Relaxed structures: Nb2Rh2InSb

In Nb2Rh2InSb, every In atom was replaced by Al or Tl. Each began in the structure of Nb2Rh2InSb, and the atoms and the lattice relaxed within its symmetry.

Nb2Rh2InSb (I-42d), relaxed in HSE06 (our DFT code):
{"group": "I-42d", "cell": {"a": 6.129, "c": 12.281}, "sites": [["In", "4a", 0, 0, 0], ["Nb", "8c", 0, 0, 0.2469], ["Rh", "8d", 0.2398, 0.75, 0.625], ["Sb", "4b", 0, 0, 0.5]]}

Nb2Rh2InSb (I-42d), relaxed in PBEsol (our DFT code):
{"group": "I-42d", "cell": {"a": 6.121, "c": 12.263}, "sites": [["In", "4a", 0, 0, 0], ["Nb", "8c", 0, 0, 0.2469], ["Rh", "8d", 0.2407, 0.75, 0.625], ["Sb", "4b", 0, 0, 0.5]]}

Nb2Rh2InSb (I-42d), relaxed in MS0 (VASP):
{"group": "I-42d", "cell": {"a": 6.136, "c": 12.282}, "sites": [["In", "4a", 0, 0, 0], ["Nb", "8c", 0, 0, 0.2466], ["Rh", "8d", 0.2395, 0.75, 0.625], ["Sb", "4b", 0, 0, 0.5]]}

Nb2Rh2AlSb (I-42d), relaxed in PBEsol (our DFT code):
{"group": "I-42d", "cell": {"a": 6.037, "c": 12.086}, "sites": [["Al", "4a", 0, 0, 0], ["Nb", "8c", 0, 0, 0.2454], ["Rh", "8d", 0.2427, 0.75, 0.125], ["Sb", "4b", 0, 0, 0.5]]}

Nb2Rh2AlSb (I-42d), relaxed in r2SCAN (our DFT code):
{"group": "I-42d", "cell": {"a": 6.073, "c": 12.161}, "sites": [["Al", "4a", 0, 0, 0], ["Nb", "8c", 0, 0, 0.2448], ["Rh", "8d", 0.2423, 0.75, 0.125], ["Sb", "4b", 0, 0, 0.5]]}

Nb2Rh2AlSb (I-42d), relaxed in MS0 (VASP):
{"group": "I-42d", "cell": {"a": 6.049, "c": 12.109}, "sites": [["Al", "4a", 0, 0, 0], ["Nb", "8c", 0, 0, 0.2452], ["Rh", "8d", 0.2444, 0.75, 0.125], ["Sb", "4b", 0, 0, 0.5]]}

Nb2Rh2TlSb (I-42d), relaxed in PBEsol (our DFT code):
{"group": "I-42d", "cell": {"a": 6.147, "c": 12.291}, "sites": [["Nb", "8c", 0, 0, 0.2473], ["Rh", "8d", 0.2342, 0.75, 0.625], ["Sb", "4b", 0, 0, 0.5], ["Tl", "4a", 0, 0, 0]]}

Nb2Rh2TlSb (I-42d), relaxed in r2SCAN (our DFT code):
{"group": "I-42d", "cell": {"a": 6.186, "c": 12.37}, "sites": [["Nb", "8c", 0, 0, 0.2473], ["Rh", "8d", 0.234, 0.75, 0.625], ["Sb", "4b", 0, 0, 0.5], ["Tl", "4a", 0, 0, 0]]}

Nb2Rh2TlSb (I-42d), relaxed in MS0 (VASP):
{"group": "I-42d", "cell": {"a": 6.157, "c": 12.303}, "sites": [["Nb", "8c", 0, 0, 0.2468], ["Rh", "8d", 0.2336, 0.75, 0.625], ["Sb", "4b", 0, 0, 0.5], ["Tl", "4a", 0, 0, 0]]}

Nb2Rh2AlSb (I-42d), held on the lattice of Nb2Rh2InSb, relaxed in HSE06 (our DFT code):
{"group": "I-42d", "cell": {"a": 6.13, "c": 12.28}, "sites": [["Al", "4a", 0, 0, 0], ["Nb", "8c", 0, 0, 0.244], ["Rh", "8d", 0.2429, 0.75, 0.125], ["Sb", "4b", 0, 0, 0.5]]}

Nb2Rh2AlSb (I-42d), held on the lattice of Nb2Rh2InSb, relaxed in PBEsol (our DFT code):
{"group": "I-42d", "cell": {"a": 6.121, "c": 12.263}, "sites": [["Al", "4a", 0, 0, 0], ["Nb", "8c", 0, 0, 0.2447], ["Rh", "8d", 0.2426, 0.75, 0.125], ["Sb", "4b", 0, 0, 0.5]]}

Nb2Rh2AlSb (I-42d), held on the lattice of Nb2Rh2InSb, relaxed in r2SCAN (our DFT code):
{"group": "I-42d", "cell": {"a": 6.16, "c": 12.345}, "sites": [["Al", "4a", 0, 0, 0], ["Nb", "8c", 0, 0, 0.2441], ["Rh", "8d", 0.2419, 0.75, 0.125], ["Sb", "4b", 0, 0, 0.5]]}

Nb2Rh2AlSb (I-42d), held on the lattice of Nb2Rh2InSb, relaxed in MS0 (VASP):
{"group": "I-42d", "cell": {"a": 6.136, "c": 12.282}, "sites": [["Al", "4a", 0, 0, 0], ["Nb", "8c", 0, 0, 0.2447], ["Rh", "8d", 0.2446, 0.75, 0.125], ["Sb", "4b", 0, 0, 0.5]]}
